Computed properties of Rb4AgI5 (Immm)

This crystal was derived from Rb4KI5 (Immm) by replacing K by Ag.

How was it computed?
PBEsol: plane-wave DFT (VASP), gave the structure
HSE06: hybrid DFT (VASP), at the PBEsol geometry
PET-OMat-S+D3(BJ): machine-learned potential, relaxed for itself

Computing times, on virtual CPUs of a shared Intel Xeon server
Method | k-points | One run
PBEsol (VASP) | 5×5×5 | 4.9 min on 2 CPUs
r2SCAN (VASP) | 5×5×5 | 3.4 min on 8 CPUs
TPSSh (VASP) | 3×3×3 | 6.3 min on 16 CPUs
HSE06 (VASP) | 3×3×3 | 4.4 min on 16 CPUs
PET-OMat-S+D3(BJ) | n/a | under 1 s on 1 CPU
One run is the wall time to compute the 10-atom cell from scratch, at fixed geometry with those k-points, plus any analysis of its bands, orbitals and charges, which differs between methods.

A machine-learned potential finds that this structure, once disturbed, distorts and gains at least 51 meV per atom. Spin-orbit coupling is left out of the properties listed below, though the crystal holds I. The formation energy's elemental references include the I2 molecule.

Where are the atoms?
Orthorhombic, Immm (No. 71), with a = 4.730 Å, b = 7.121 Å, c = 25.461 Å
Ag 2a (0, 0, 0)
Rb 4i (0, 0, 0.1879), 4i (0, 0, 0.4011)
I 2d (0, 1/2, 0), 4j (1/2, 0, 0.0759), 4j (0, 1/2, 0.2056)

Rb has 6 I at 3.46 to 3.70 Å; Ag has 6 I at 3.05 to 3.56 Å.

What does the calculation predict?
Property | PBEsol | HSE06 | PET-OMat-S+D3(BJ)
Band gap (eV) | 2.22 | 3.47 | n/a
Formation energy (eV/atom) | −1.318 | n/a | −1.426
Volume per atom (Å³) | 42.88 | n/a | 43.54
Harmonic-mean electron mass (m_e) | 0.358 | n/a | n/a
Highest TO phonon at Γ (cm⁻¹) | 105 | n/a | 104

In PBEsol the gap is nearly direct; the valence edge is mainly I p and Ag d; the conduction edge is mainly Ag s and I s. OFR2 in the program VASP has no result, as it failed a test of convergence.

What is known of its stability?
At 0 K, PBEsol finds it unstable, with imaginary vibration at the zone centre (down to 60i cm⁻¹).